Relaxed structures: La3In3Ga

One point defect at a time was put into La3In3Ga: In-on-Ga antisite; La vacancy (8-fold site). The perfect cell has 28 atoms. Its lattice was held, and the atoms relaxed.

A neutral In-on-Ga antisite in La3In3Ga (P-1), 28-atom cell, relaxed in r2SCAN:
28
Lattice="-6.0146 2.31 -0.0353 6.0146 6.9299 0.0353 -1.2265 -2.31 -15.0047" pbc="T T T"
In -0.312 0.005 -13.825
La -2.905 2.313 -13.845
In -0.313 4.613 -13.832
La 3.111 4.62 -13.82
In -2.197 -0.011 -11.539
La 0.458 2.308 -11.494
In -2.18 4.629 -11.54
La 0.449 6.929 -11.507
Ga -0.423 0 -9.377
Ga -0.393 4.614 -9.379
La -2.977 2.323 -9.269
La 3.103 4.606 -9.153
In 0.69 6.928 -8.2
In 0.571 2.306 -8.111
In -1.898 0.11 -6.923
In -1.867 4.515 -6.922
La -4.299 2.34 -5.824
La 1.69 4.591 -5.791
In -0.858 6.94 -5.693
Ga -0.819 2.307 -5.592
La -1.686 0.043 -3.467
La -1.688 4.581 -3.472
In 0.978 2.313 -3.444
In 0.997 6.929 -3.435
La -4.321 2.31 -1.162
In -0.896 6.926 -1.169
In -0.889 2.316 -1.147
La 1.704 4.618 -1.137

A neutral In-on-Ga antisite in La3In3Ga (P-1), 28-atom cell, relaxed in PBEsol:
28
Lattice="-5.9434 2.2582 -0.0378 5.9433 6.7744 0.0378 -1.219 -2.2581 -14.8464" pbc="T T T"
In -0.327 0.004 -13.675
La -2.925 2.261 -13.697
In -0.328 4.512 -13.684
La 3.017 4.514 -13.684
La -5.488 -0.001 -11.422
In -2.19 -0.019 -11.411
La 0.464 2.257 -11.372
In -2.173 4.533 -11.415
Ga -0.422 -0.001 -9.282
Ga -0.39 4.513 -9.285
La -2.958 2.275 -9.157
La 3.047 4.499 -9.026
In 0.691 6.776 -8.104
In 0.576 2.254 -8.021
In -1.899 0.103 -6.855
In -1.865 4.415 -6.855
La -4.242 2.285 -5.783
La 1.683 4.49 -5.76
In -0.847 6.783 -5.625
Ga -0.812 2.254 -5.532
La -1.682 0.042 -3.43
In 0.975 2.264 -3.414
La -1.69 4.477 -3.436
In 1 6.771 -3.404
In -0.873 6.766 -1.16
La -4.219 2.262 -1.147
In -0.866 2.267 -1.134
La 1.733 4.513 -1.115

A neutral La vacancy (8-fold site) in La3In3Ga (P-1), 28-atom cell, relaxed in r2SCAN:
27
Lattice="-6.0146 2.31 -0.0353 6.0146 6.9299 0.0353 -1.2265 -2.31 -15.0047" pbc="T T T"
In -0.188 -0.038 -13.897
In -0.295 4.675 -13.859
La -2.836 2.244 -13.779
La 3.137 4.692 -13.752
In -1.862 -0.078 -11.495
La 0.456 2.384 -11.501
In -2.136 4.622 -11.532
La -2.867 2.246 -9.287
Ga -0.341 0.014 -9.212
Ga -0.497 4.605 -9.249
La 3.183 4.646 -9.201
In 0.595 6.893 -8.166
In 0.655 2.345 -8.122
In -1.932 0.013 -6.861
In -1.99 4.602 -6.845
La -4.434 2.288 -5.918
La 1.609 4.641 -5.833
Ga -0.859 2.325 -5.669
Ga -0.93 6.921 -5.648
In 0.916 2.314 -3.5
La -1.739 4.63 -3.495
In 0.892 6.93 -3.501
La 4.271 6.927 -3.469
La -4.291 2.297 -1.284
In -0.9 2.306 -1.161
La 1.701 4.633 -1.165
In -0.931 6.942 -1.14

A neutral La vacancy (8-fold site) in La3In3Ga (P-1), 28-atom cell, relaxed in PBEsol:
27
Lattice="-5.9434 2.2582 -0.0378 5.9433 6.7744 0.0378 -1.219 -2.2581 -14.8464" pbc="T T T"
In -0.169 -0.15 -13.712
In -0.304 4.67 -13.692
La -2.793 2.201 -13.643
La 3.011 4.585 -13.627
In -1.92 -0.083 -11.381
La 0.45 2.317 -11.39
In -2.133 4.546 -11.408
Ga -0.362 0.014 -9.151
La -2.864 2.215 -9.178
Ga -0.477 4.505 -9.181
La 3.08 4.538 -9.072
In 0.581 6.751 -8.069
In 0.643 2.282 -8.035
In -1.919 0.012 -6.803
In -1.967 4.501 -6.788
La -4.359 2.235 -5.849
La 1.607 4.535 -5.79
Ga -0.865 2.27 -5.596
Ga -0.923 6.765 -5.575
In 0.931 2.287 -3.469
In 0.897 6.745 -3.462
La -1.723 4.522 -3.449
La 4.206 6.77 -3.439
La -4.164 2.239 -1.333
In -0.849 2.234 -1.141
La 1.723 4.531 -1.084
In -0.909 6.804 -1.128
